Computed properties of VMoW2O10 (Cm)

VMoW2O10 was modelled from TiWO5 (Pm; itself made from Ta2O5 by substitution) by replacing Ti by V, then replacing V by Mo, then replacing 50% of the Mo by V in an ordered pattern.

How was it computed?
Quantum ESPRESSO relaxed the cell in PBEsol, with GBRV 1.5 ultrasoft PBEsol pseudopotentials, cutoffs of 50 Ry for the orbitals and 400 Ry for the density, and Gaussian smearing of 0.1 eV. A copy was also relaxed with the machine-learned potential MACE-MPA-0.

Computing times, on virtual CPUs of a shared server
Method | k-points | One run
PBEsol (Quantum ESPRESSO) | 6×6×5 | 3.8 min on 16 CPUs
SCAN (VASP) | 6×6×5 | not given
HSE03 (VASP) | 3×3×3 | not given
MACE-MPA-0 | n/a | under 1 s on 1 CPU
One run is the wall time to compute the 14-atom cell from scratch, at fixed geometry with those k-points, plus any analysis of its bands, orbitals and charges, which differs between methods.

The spins were started parallel, and another order may lie lower.

Where are the atoms?
data_VMoW2O10
_symmetry_space_group_name_H-M 'Cm'
_symmetry_Int_Tables_number 8
_cell_length_a 7.54
_cell_length_b 7.498
_cell_length_c 6.596
_cell_angle_alpha 90
_cell_angle_beta 106.57
_cell_angle_gamma 90
loop_
_atom_site_label
_atom_site_fract_x
_atom_site_fract_y
_atom_site_fract_z
O1 0.0749 0.2501 0.7982
O2 0.4263 0.2524 0.206
O3 0.3403 0 0.8652
O4 0.8428 0 0.8656
O5 0.6553 0 0.1238
O6 0.1559 0 0.1231
O7 0.0006 0 0.5009
O8 0.5011 0 0.5069
V1 0.9288 0 0.2078
Mo1 0.4251 0 0.2105
W1 0.0708 0 0.7877
W2 0.5769 0 0.8

What does the calculation predict?
Method | Formation energy (eV/atom) | Spin moment per atom (μB) | Volume per atom (Å³) | Bulk modulus (GPa)
PBEsol | −2.149 | 0.11 | 12.76 | n/a
MACE-MPA-0 | n/a | n/a | 13.91 | 154

It has no band gap in PBEsol, and the states at the Fermi level are mainly V d, W d and Mo d.

What is known of its stability?
At 0 K, MACE-MPA-0 finds no imaginary vibration in a supercell of 56 atoms. Its PBEsol energy of mixing from MoWO5 and VWO5 in the Amm2 structure is −15 meV/atom.